Ni4InGa (P-6m2)

The starting structure is that of Ni2In (P6_3/mmc), with 1/2 of the In replaced by Ga in one ordered arrangement.

How was it computed?
Quantum ESPRESSO relaxed the cell in LDA, with GBRV 1.5 ultrasoft LDA pseudopotentials, cutoffs of 50 Ry for the orbitals and 400 Ry for the density, and Gaussian smearing of 0.1 eV. A copy was also relaxed with the machine-learned potential MACE-MPA-0.

Computing times, on virtual CPUs of a shared server
Method | k-points | One run
LDA (Quantum ESPRESSO) | 10×10×7 | 94 s on 4 CPUs
MS2 (VASP) | 10×10×7 | not given
MACE-MPA-0 | n/a | under 1 s on 1 CPU
One run is the wall time to compute the 6-atom cell from scratch, at fixed geometry with those k-points, plus any analysis of its bands, orbitals and charges, which differs between methods.

A machine-learned potential finds that this structure, once disturbed, distorts and gains at least 37 meV per atom. The density of states is a broadened average over interpolated bands, and can be 20% or more from the value at the Fermi level itself. The orbitals' densities at the program's own Fermi level add up to more than the LDA density of states. Two such values in three are over 10% too low, and some by half. The properties listed below are for a state with no moment on Ni.

What does the calculation predict?
Method | Formation energy (eV/atom) | Volume per atom (Å³) | Bulk modulus (GPa) | Density of states at E_F (states/eV per atom)
LDA | −0.175 | 12.02 | n/a | 0.51
MACE-MPA-0 | −0.135 | 13.04 | 148 | n/a

It has no band gap in LDA, and the states at the Fermi level are mainly Ni d.

What is known of its stability?
At 0 K, MACE-MPA-0 finds it unstable, with imaginary vibration at the zone centre (down to 77i cm⁻¹).

Where are the atoms?
Hexagonal, P-6m2 (No. 187), with a = 4.077 Å, c = 5.008 Å
Ni 2g (0, 0, 0.242), 1f (2/3, 1/3, 1/2), 1c (1/3, 2/3, 0)
Ga 1e (2/3, 1/3, 0)
In 1d (1/3, 2/3, 1/2)